Relaxed structures: MgMoN2

In MgMoN2, one Mo atom in 8 was replaced by Ni, Zn or Pt. All runs used one cell of 32 atoms, in which the atoms and the lattice relaxed.

Ni substituting for Mo in MgMoN2 (P63/mmc), 1 in 8, relaxed in r2SCAN:
{"group": "Amm2", "cell": {"a": 10.455, "b": 5.801, "c": 10.209}, "sites": [["Mg", "4c", 0.2477, 0, 0.9974], ["Mg", "4c", 0.2518, 0, 0.4995], ["Mg", "8f", 0.2541, 0.2463, 0.2483], ["Mo", "2a", 0, 0, 0.1651], ["Mo", "2a", 0, 0, 0.665], ["Mo", "2b", 0.5, 0, 0.8343], ["Mo", "4d", 0, 0.2497, 0.4149], ["Mo", "4e", 0.5, 0.2387, 0.0848], ["N", "4c", 0.1231, 0, 0.8314], ["N", "4c", 0.1232, 0, 0.3318], ["N", "4c", 0.3746, 0, 0.1564], ["N", "4c", 0.3792, 0, 0.6666], ["N", "8f", 0.1224, 0.2492, 0.5819], ["N", "8f", 0.3806, 0.2497, 0.917], ["Ni", "2b", 0.5, 0, 0.3802]]}

Ni substituting for Mo in MgMoN2 (P63/mmc), 1 in 8, relaxed in PBEsol:
{"group": "Amm2", "cell": {"a": 10.441, "b": 5.782, "c": 10.16}, "sites": [["Mg", "4c", 0.2481, 0, 0.9995], ["Mg", "4c", 0.2524, 0, 0.4975], ["Mg", "8f", 0.2458, 0.2463, 0.7485], ["Mo", "2a", 0, 0, 0.3342], ["Mo", "2b", 0.5, 0, 0.1653], ["Mo", "2b", 0.5, 0, 0.6654], ["Mo", "4d", 0, 0.24, 0.585], ["Mo", "4e", 0.5, 0.2497, 0.9151], ["N", "4c", 0.1203, 0, 0.1664], ["N", "4c", 0.1249, 0, 0.6567], ["N", "4c", 0.3776, 0, 0.3314], ["N", "4c", 0.3776, 0, 0.832], ["N", "8f", 0.1188, 0.2497, 0.4172], ["N", "8f", 0.3783, 0.2492, 0.0821], ["Ni", "2a", 0, 0, 0.8774]]}

Zn substituting for Mo in MgMoN2 (P63/mmc), 1 in 8, spin-polarized, relaxed in PBEsol (doubtful):
{"group": "P-6m2", "cell": {"a": 5.839, "c": 10.452}, "sites": [["Mg", "2h", "1/3", "2/3", 0.2523], ["Mg", "6n", 0.3313, 0.1656, 0.246], ["Mo", "1f", "2/3", "1/3", 0.5], ["Mo", "3j", 0.0094, 0.5047, 0], ["Mo", "3k", 0.1665, 0.333, 0.5], ["N", "2g", 0, 0, 0.3782], ["N", "2i", "2/3", "1/3", 0.1191], ["N", "6n", 0.1731, 0.3462, 0.123], ["N", "6n", 0.5008, 0.0015, 0.3788], ["Zn", "1a", 0, 0, 0]]}

Pt substituting for Mo in MgMoN2 (P63/mmc), 1 in 8, relaxed in r2SCAN:
{"group": "Amm2", "cell": {"a": 10.501, "b": 5.859, "c": 10.241}, "sites": [["Mg", "4c", 0.2501, 0, 0.0006], ["Mg", "4c", 0.2551, 0, 0.503], ["Mg", "8f", 0.2477, 0.2482, 0.253], ["Mo", "2a", 0, 0, 0.6691], ["Mo", "2b", 0.5, 0, 0.3354], ["Mo", "2b", 0.5, 0, 0.8356], ["Mo", "4d", 0, 0.2346, 0.4149], ["Mo", "4e", 0.5, 0.2498, 0.0859], ["N", "4c", 0.121, 0, 0.8345], ["N", "4c", 0.1266, 0, 0.3455], ["N", "4c", 0.3768, 0, 0.1688], ["N", "4c", 0.3779, 0, 0.6697], ["N", "8f", 0.1239, 0.2365, 0.5837], ["N", "8f", 0.3781, 0.249, 0.9187], ["Pt", "2a", 0, 0, 0.1193]]}

Pt substituting for Mo in MgMoN2 (P63/mmc), 1 in 8, relaxed in PBEsol:
{"group": "Amm2", "cell": {"a": 10.485, "b": 5.838, "c": 10.195}, "sites": [["Mg", "4c", 0.2499, 0, 0.0006], ["Mg", "4c", 0.2552, 0, 0.503], ["Mg", "8f", 0.2474, 0.248, 0.253], ["Mo", "2a", 0, 0, 0.6695], ["Mo", "2b", 0.5, 0, 0.3352], ["Mo", "2b", 0.5, 0, 0.8355], ["Mo", "4d", 0, 0.2358, 0.4147], ["Mo", "4e", 0.5, 0.2498, 0.0858], ["N", "4c", 0.1203, 0, 0.8348], ["N", "4c", 0.1264, 0, 0.3454], ["N", "4c", 0.3777, 0, 0.1687], ["N", "4c", 0.3787, 0, 0.6697], ["N", "8f", 0.1233, 0.2366, 0.5835], ["N", "8f", 0.3789, 0.249, 0.9186], ["Pt", "2a", 0, 0, 0.1209]]}
